Magnetic moments of Zn2BiCo3O8 (R-3m)

The starting structure is that of Li2Fe3BiO8 (R-3m), with Fe replaced by Co, and Li replaced by Zn.

VASP relaxed the atoms and the lattice in PBE+U, with PBE PAW potentials (O, Co, Zn, Bi), a 520 eV cutoff, Gaussian smearing of 0.05 eV, U = 3.32 eV on Co d and 5×5×5 k-points along the computed cell's own vectors. r2SCAN was run once at that geometry, with no U, from the same starting spins. The spins are collinear and spin–orbit coupling is left out, so no moment has an orbital part. An atom's moment is the part within a sphere round it, so the atoms' moments needn't add up to the cell's. In a test, such moments on V to Ni lay typically 0.2 to 0.4 μB from measured ordered moments. In a test, a search of spin orders like the one below ended with antiparallel spins for three in four known antiferromagnets, and with parallel ones for seven in eight ferromagnets.

Computing times, on virtual CPUs of a shared server
Method | k-points | Work | Runs | Total CPU time
PBE+U (VASP) | 5×5×5 | 1 cell of 28 atoms, relaxed | 17 | 52 h
r2SCAN (VASP) | 5×5×5 | 1 cell of 28 atoms, fixed geometry | 1 | 1.7 h
A total includes any relaxation, mostly from another method's geometry, and further runs for band edges, spin states, other properties or references, whose cells and meshes can differ.

In a metal, r2SCAN tends to overstate moments. The PBE+U formation energy is against the pure elements, each relaxed by the same method but with no U on Co. It includes the fitted corrections of Wang et al. (2021) that the Materials Project uses: −0.687 eV for each O and −1.638 eV for each Co. In a test on known compounds, such values lay typically 0.05 eV per atom from measured enthalpies, and over 0.18 in one case of ten. It doesn't show whether the crystal is stable against other compounds.

Net spin moment of the 28-atom cell: PBE+U gives 0.00 μB, r2SCAN gives 0.00 μB
Formation energy: PBE+U gives −1.455 eV/atom
Volume: PBE+U gives 11.73 Å³ per atom

In PBE+U the state given has antiparallel spins that cancel, and no gap or one of under 0.1 eV. Its spins started with sizes of 4 μB on Co. The cell was doubled to hold this order. The crystal was first relaxed from a start with parallel spins, and two other patterns of signs were then tried at that geometry. The lower lay 4 meV per atom of Co below the first state, so it was relaxed in its turn and is the one given. The first had parallel spins, with a net moment of 16.00 μB for this cell. So small a difference leaves the true order open. The same was done from low starting moments on Co, which ended 113 meV per atom higher, with up to 0.7 μB on Co. The relaxation kept the symmetry of the atoms and their starting spins. Any distortions of under 0.02 Å were then averaged out.

The crystal is trigonal (R-3m). Its 28-atom cell in extended XYZ format, in Å:
28
Lattice="-6.0598 0 0 -3.0299 5.2479 0 0 -3.4986 -10.3304" pbc="T T T"
O -3.03 1.749 -6.686
O -3.03 -1.749 -8.81
O -1.444 0.834 -1.351
O -3.03 3.581 -1.351
O -4.616 0.834 -1.351
O -7.504 2.665 -3.814
O -3.03 -0.082 -3.814
O -4.616 2.665 -3.814
O -6.06 3.499 -1.52
O -6.06 0 -3.645
O -4.474 -0.916 -6.517
O -6.06 1.831 -6.517
O -1.586 -0.916 -6.517
O -4.474 0.916 -8.979
O -6.06 -1.831 -8.979
O -7.646 0.916 -8.979
Co -3.03 0 -7.748
Co -1.515 -2.624 -7.748
Co -4.545 -2.624 -7.748
Co -6.06 1.749 -2.583
Co -4.545 -0.875 -2.583
Co -1.515 -0.875 -2.583
Zn -3.03 1.749 -0.506
Zn -3.03 1.749 -4.659
Zn -6.06 0 -5.671
Zn -6.06 0 -9.824
Bi 0 0 0
Bi -3.03 -1.749 -5.165

Spin moments in μB, in the same order of atoms:
PBE+U: −0.04 −0.04 −0.05 −0.05 −0.05 −0.05 −0.05 −0.05 0.04 0.04 0.05 0.05 0.05 0.05 0.05 0.05 2.57 2.57 2.57 −2.57 −2.57 −2.57 −0.01 −0.01 0.01 0.01 0.00 0.00
r2SCAN: 0.28 0.28 −0.13 −0.13 −0.13 −0.13 −0.13 −0.13 −0.28 −0.28 0.13 0.13 0.13 0.13 0.13 0.13 2.84 2.84 2.84 −2.84 −2.84 −2.84 −0.01 −0.01 0.01 0.01 0.00 0.00